Relaxed structures: VPtGa

Films of VPtGa with (110) faces were cut to different thicknesses. Each has the bulk's composition, and bare surfaces. The in-plane lattice was held at the bulk's, and all atoms relaxed.

The (110) surface of VPtGa (I4mm), 3.9 Å film, relaxed in r2SCAN:
6
Lattice="5.8574 0.0101 0 -1.3183 3.692 0 0 0 14.9551" pbc="T T F"
Ga 1.825 0.652 6.321
Pt 2.696 3.044 6.514
V 5.173 1.847 6.75
V 4.514 3.693 8.205
Pt 3.355 1.198 8.441
Ga 1.166 2.498 8.634

The (110) surface of VPtGa (I4mm), 3.9 Å film, relaxed in PBEsol:
6
Lattice="5.814 0 0 -1.3149 3.6825 0 0 0 14.9551" pbc="T T F"
Ga 1.802 0.643 6.324
Pt 2.678 3.032 6.521
V 5.134 1.833 6.755
V 4.476 3.674 8.2
Pt 3.335 1.191 8.434
Ga 1.144 2.485 8.631

The (110) surface of VPtGa (I4mm), 5.9 Å film, relaxed in r2SCAN:
9
Lattice="5.8574 0.0101 0 -1.3183 3.692 0 0 0 16.9102" pbc="T T F"
Ga 1.779 0.635 6.203
Pt 2.644 3.025 6.559
V 5.182 1.85 6.68
V 0.049 0.018 8.455
Pt 3.533 1.261 8.455
Ga 1.094 2.472 8.455
V 5.182 1.85 10.23
Pt 2.644 3.025 10.351
Ga 1.779 0.635 10.707

The (110) surface of VPtGa (I4mm), 5.9 Å film, relaxed in PBEsol:
9
Lattice="5.814 0 0 -1.3149 3.6825 0 0 0 16.9102" pbc="T T F"
Ga 1.764 0.63 6.213
Pt 2.644 3.02 6.575
V 5.132 1.833 6.679
V 0.042 0.015 8.455
Pt 3.495 1.248 8.455
Ga 1.068 2.457 8.455
V 5.132 1.833 10.232
Pt 2.644 3.02 10.336
Ga 1.764 0.63 10.698

The (110) surface of VPtGa (I4mm), 7.8 Å film, relaxed in r2SCAN:
12
Lattice="5.8574 0.0101 0 -1.3183 3.692 0 0 0 18.8653" pbc="T T F"
Ga 1.796 0.641 6.2
V 5.166 1.845 6.639
Pt 2.631 3.021 6.581
V 0.013 0.005 8.338
Pt 3.533 1.261 8.481
Ga 1.053 2.457 8.473
Ga 1.712 0.611 10.393
Pt 2.873 3.107 10.384
V -0.646 1.851 10.527
V 4.507 3.691 12.226
Pt 3.29 1.175 12.284
Ga 1.137 2.487 12.665

The (110) surface of VPtGa (I4mm), 7.8 Å film, relaxed in PBEsol:
12
Lattice="5.814 0 0 -1.3149 3.6825 0 0 0 18.8653" pbc="T T F"
Ga 1.777 0.634 6.217
V 5.12 1.828 6.633
Pt 2.63 3.015 6.599
V 0.009 0.003 8.347
Pt 3.506 1.252 8.488
Ga 1.028 2.443 8.468
Ga 1.685 0.602 10.397
Pt 2.849 3.093 10.377
V -0.648 1.844 10.518
V 4.463 3.67 12.232
Pt 3.288 1.174 12.266
Ga 1.119 2.476 12.649
